Relaxed structures: Zr2AuAg

In Zr2AuAg, one Au atom in 8 was replaced by Cd, In or Pt. All runs used one cell of 32 atoms, in which the atoms and the lattice relaxed.

Zr2AuAg (I4/mmm), relaxed in SG4 (VASP):
{"group": "I4/mmm", "cell": {"a": 4.234, "c": 8.415}, "sites": [["Ag", "2a", 0, 0, 0], ["Au", "2b", 0, 0, 0.5], ["Zr", "4d", 0, 0.5, 0.25]]}

Zr2AuAg (I4/mmm), relaxed in r2SCAN+D3(BJ)+SOC (our DFT code):
{"group": "I4/mmm", "cell": {"a": 4.25, "c": 8.428}, "sites": [["Ag", "2a", 0, 0, 0], ["Au", "2b", 0, 0, 0.5], ["Zr", "4d", 0, 0.5, 0.25]]}

Cd substituting for Au in Zr2AuAg (I4/mmm), 1 in 8, relaxed in r2SCAN (our DFT code):
{"group": "I4/mmm", "cell": {"a": 8.565, "c": 17.07}, "sites": [["Ag", "4d", 0, 0.5, 0.25], ["Ag", "4e", 0, 0, 0.2499], ["Ag", "8h", 0.2472, 0.2472, 0], ["Au", "2b", 0, 0, 0.5], ["Au", "4c", 0, 0.5, 0], ["Au", "8f", 0.25, 0.25, 0.25], ["Cd", "2a", 0, 0, 0], ["Zr", "16n", 0, 0.2474, 0.3759], ["Zr", "16n", 0, 0.2546, 0.1275]]}

Cd substituting for Au in Zr2AuAg (I4/mmm), 1 in 8, relaxed in PBEsol (our DFT code):
{"group": "I4/mmm", "cell": {"a": 8.461, "c": 16.931}, "sites": [["Ag", "4d", 0, 0.5, 0.25], ["Ag", "4e", 0, 0, 0.2496], ["Ag", "8h", 0.2481, 0.2481, 0], ["Au", "2b", 0, 0, 0.5], ["Au", "4c", 0, 0.5, 0], ["Au", "8f", 0.25, 0.25, 0.25], ["Cd", "2a", 0, 0, 0], ["Zr", "16n", 0, 0.2476, 0.3756], ["Zr", "16n", 0, 0.2543, 0.1272]]}

Cd substituting for Au in Zr2AuAg (I4/mmm), 1 in 8, relaxed in SG4 (VASP):
{"group": "I4/mmm", "cell": {"a": 8.472, "c": 16.914}, "sites": [["Ag", "4d", 0, 0.5, 0.25], ["Ag", "4e", 0, 0, 0.2496], ["Ag", "8h", 0.2485, 0.2485, 0], ["Au", "2b", 0, 0, 0.5], ["Au", "4c", 0, 0.5, 0], ["Au", "8f", 0.25, 0.25, 0.25], ["Cd", "2a", 0, 0, 0], ["Zr", "16n", 0, 0.2475, 0.3755], ["Zr", "16n", 0, 0.2545, 0.1272]]}

Cd substituting for Au in Zr2AuAg (I4/mmm), 1 in 8, relaxed in HSE06 (our DFT code):
{"group": "I4/mmm", "cell": {"a": 8.584, "c": 17.057}, "sites": [["Ag", "4d", 0, 0.5, 0.25], ["Ag", "4e", 0, 0, 0.2499], ["Ag", "8h", 0.247, 0.247, 0], ["Au", "2b", 0, 0, 0.5], ["Au", "4c", 0, 0.5, 0], ["Au", "8f", 0.25, 0.25, 0.25], ["Cd", "2a", 0, 0, 0], ["Zr", "16n", 0, 0.2469, 0.3762], ["Zr", "16n", 0, 0.2552, 0.1279]]}

In substituting for Au in Zr2AuAg (I4/mmm), 1 in 8, relaxed in r2SCAN (our DFT code):
{"group": "I4/mmm", "cell": {"a": 8.592, "c": 17.009}, "sites": [["Ag", "4d", 0, 0.5, 0.25], ["Ag", "4e", 0, 0, 0.2496], ["Ag", "8h", 0.2467, 0.2467, 0], ["Au", "2b", 0, 0, 0.5], ["Au", "4c", 0, 0.5, 0], ["Au", "8f", 0.25, 0.25, 0.25], ["In", "2a", 0, 0, 0], ["Zr", "16n", 0, 0.2462, 0.3761], ["Zr", "16n", 0, 0.2556, 0.1278]]}

In substituting for Au in Zr2AuAg (I4/mmm), 1 in 8, relaxed in PBEsol (our DFT code):
{"group": "I4/mmm", "cell": {"a": 8.479, "c": 16.904}, "sites": [["Ag", "4d", 0, 0.5, 0.25], ["Ag", "4e", 0, 0, 0.2494], ["Ag", "8h", 0.248, 0.248, 0], ["Au", "2b", 0, 0, 0.5], ["Au", "4c", 0, 0.5, 0], ["Au", "8f", 0.25, 0.25, 0.25], ["In", "2a", 0, 0, 0], ["Zr", "16n", 0, 0.2467, 0.3757], ["Zr", "16n", 0, 0.2553, 0.1275]]}

In substituting for Au in Zr2AuAg (I4/mmm), 1 in 8, relaxed in SG4 (VASP):
{"group": "I4/mmm", "cell": {"a": 8.491, "c": 16.882}, "sites": [["Ag", "4d", 0, 0.5, 0.25], ["Ag", "4e", 0, 0, 0.2495], ["Ag", "8h", 0.2482, 0.2482, 0], ["Au", "2b", 0, 0, 0.5], ["Au", "4c", 0, 0.5, 0], ["Au", "8f", 0.25, 0.25, 0.25], ["In", "2a", 0, 0, 0], ["Zr", "16n", 0, 0.2467, 0.3757], ["Zr", "16n", 0, 0.2552, 0.1276]]}

In substituting for Au in Zr2AuAg (I4/mmm), 1 in 8, relaxed in HSE06 (our DFT code):
{"group": "I4/mmm", "cell": {"a": 8.625, "c": 16.945}, "sites": [["Ag", "4d", 0, 0.5, 0.25], ["Ag", "4e", 0, 0, 0.2495], ["Ag", "8h", 0.2458, 0.2458, 0], ["Au", "2b", 0, 0, 0.5], ["Au", "4c", 0, 0.5, 0], ["Au", "8f", 0.25, 0.25, 0.25], ["In", "2a", 0, 0, 0], ["Zr", "16n", 0, 0.2458, 0.3764], ["Zr", "16n", 0, 0.2561, 0.1279]]}

Pt substituting for Au in Zr2AuAg (I4/mmm), 1 in 8, relaxed in r2SCAN (our DFT code):
{"group": "I4/mmm", "cell": {"a": 8.58, "c": 16.851}, "sites": [["Ag", "4d", 0, 0.5, 0.25], ["Ag", "4e", 0, 0, 0.2499], ["Ag", "8h", 0.2478, 0.2478, 0.5], ["Au", "2b", 0, 0, 0.5], ["Au", "4c", 0, 0.5, 0], ["Au", "8f", 0.25, 0.25, 0.25], ["Pt", "2a", 0, 0, 0], ["Zr", "16n", 0, 0.2464, 0.1223], ["Zr", "16n", 0, 0.2515, 0.3741]]}

Pt substituting for Au in Zr2AuAg (I4/mmm), 1 in 8, relaxed in PBEsol (our DFT code):
{"group": "I4/mmm", "cell": {"a": 8.474, "c": 16.731}, "sites": [["Ag", "4d", 0, 0.5, 0.25], ["Ag", "4e", 0, 0, 0.25], ["Ag", "8h", 0.2485, 0.2485, 0.5], ["Au", "2b", 0, 0, 0.5], ["Au", "4c", 0, 0.5, 0], ["Au", "8f", 0.25, 0.25, 0.25], ["Pt", "2a", 0, 0, 0], ["Zr", "16n", 0, 0.2468, 0.1227], ["Zr", "16n", 0, 0.2513, 0.3743]]}

Pt substituting for Au in Zr2AuAg (I4/mmm), 1 in 8, relaxed in SG4 (VASP):
{"group": "I4/mmm", "cell": {"a": 8.483, "c": 16.714}, "sites": [["Ag", "4d", 0, 0.5, 0.25], ["Ag", "4e", 0, 0, 0.25], ["Ag", "8h", 0.2485, 0.2485, 0.5], ["Au", "2b", 0, 0, 0.5], ["Au", "4c", 0, 0.5, 0], ["Au", "8f", 0.25, 0.25, 0.25], ["Pt", "2a", 0, 0, 0], ["Zr", "16n", 0, 0.2468, 0.1227], ["Zr", "16n", 0, 0.2513, 0.3744]]}

Pt substituting for Au in Zr2AuAg (I4/mmm), 1 in 8, relaxed in r2SCAN+D3(BJ)+SOC (our DFT code):
{"group": "I4/mmm", "cell": {"a": 8.521, "c": 16.722}, "sites": [["Ag", "4d", 0, 0.5, 0.25], ["Ag", "4e", 0, 0, 0.2499], ["Ag", "8h", 0.2479, 0.2479, 0.5], ["Au", "2b", 0, 0, 0.5], ["Au", "4c", 0, 0.5, 0], ["Au", "8f", 0.25, 0.25, 0.25], ["Pt", "2a", 0, 0, 0], ["Zr", "16n", 0, 0.2468, 0.1225], ["Zr", "16n", 0, 0.2513, 0.3741]]}

Pt substituting for Au in Zr2AuAg (I4/mmm), 1 in 8, relaxed in HSE06 (our DFT code):
{"group": "I4/mmm", "cell": {"a": 8.606, "c": 16.802}, "sites": [["Ag", "4d", 0, 0.5, 0.25], ["Ag", "4e", 0, 0, 0.2498], ["Ag", "8h", 0.2468, 0.2468, 0.5], ["Au", "2b", 0, 0, 0.5], ["Au", "4c", 0, 0.5, 0], ["Au", "8f", 0.25, 0.25, 0.25], ["Pt", "2a", 0, 0, 0], ["Zr", "16n", 0, 0.2458, 0.1215], ["Zr", "16n", 0, 0.2521, 0.3738]]}

Pt substituting for Au in Zr2AuAg (I4/mmm), 1 in 8, relaxed in HISS (our DFT code):
{"group": "I4/mmm", "cell": {"a": 8.806, "c": 16.23}, "sites": [["Ag", "4d", 0, 0.5, 0.25], ["Ag", "4e", 0, 0, 0.2514], ["Ag", "8h", 0.2454, 0.2454, 0.5], ["Au", "2b", 0, 0, 0.5], ["Au", "4c", 0, 0.5, 0], ["Au", "8f", 0.25, 0.25, 0.25], ["Pt", "2a", 0, 0, 0], ["Zr", "16n", 0, 0.245, 0.1211], ["Zr", "16n", 0, 0.2531, 0.3736]]}
